Computed properties of TaHfWC3 (Imm2)

TaHfWC3 was modelled from TaNbWC3 (Imm2; itself made from TaC by substitution) by replacing Nb by Hf.

How was it computed?
VASP relaxed the cell in PBE, with PBE PAW potentials (C, Hf_pv, Ta_pv, W_sv), a 520 eV cutoff, Gaussian smearing of 0.1 eV. A copy was also relaxed with the machine-learned potential MACE-MPA-0.

Computing times, on virtual CPUs of a shared server
Method | k-points | One run
PBE (VASP) | 11×11×11 | not given
r2SCAN (GPAW) | 11×11×11 | 7.6 min on 4 CPUs
MACE-MPA-0 | n/a | under 1 s on 1 CPU
One run is the wall time to compute the 6-atom cell from scratch, at fixed geometry with those k-points, plus any analysis of its bands, orbitals and charges, which differs between methods.

The formation energy's elemental references include diamond-cubic C. The plasma energy is the unscreened one, from the bands' slopes on the Fermi surface, which was sampled on a fine grid of its own, and not on the k-mesh. It is not the plasmon's energy, which is shifted by transitions between bands. Among metals that have been measured, Drude fits to optical data mostly come within 10% of such values for simple and noble metals. They are up to about 40% lower for transition metals and their compounds, and lower still for strongly correlated ones. The mean over directions is a root mean square. Spin-orbit coupling can matter with Hf, Ta and W: in tests on metals with 5d elements, it lowered the plasma energy by 5% typically and 17% at most. The product ρλ of resistivity and mean free path follows from the Fermi surface alone, which was sampled on a fine grid of its own, and not on the k-mesh. It assumes one mean free path λ for all electrons, and gives neither ρ nor λ by itself. The smaller it is, the less resistivity a thin film's or wire's surfaces add. As a guide to real films it is rough: among metals that have been measured, fits to resistivity against thickness match it for some, and are larger for most, at times tenfold. The mean over directions is a harmonic one. Spin-orbit coupling can matter with Hf, Ta and W: in tests on W and Pt, it raised ρλ by 10 to 25%.

Where are the atoms?
Orthorhombic, Imm2 (No. 44), with a = 3.168 Å, b = 4.491 Å, c = 9.540 Å
C 2b (1/2, 0, 0.496), 2b (1/2, 0, 0.167), 2b (0, 1/2, 0.337)
Hf 2a (0, 0, 0.666)
Ta 2a (0, 0, 0.333)
W 2a (0, 0, 0.000)

What is known of its stability?
At 0 K, MACE-MPA-0 finds no imaginary vibration in a supercell of 48 atoms.

What does the calculation predict?
Property | PBE | MACE-MPA-0
Formation energy (eV/atom) | −0.517 | −0.556
Volume per atom (Å³) | 11.31 | 11.29
Drude plasma energy (mean over directions), in eV | 6.26 | n/a
Resistivity times mean free path, ρλ (mean over directions), in 10⁻¹⁶ Ω m² | 9.15 | n/a

It has no band gap in PBE, and the states at the Fermi level are mainly W d and Ta d.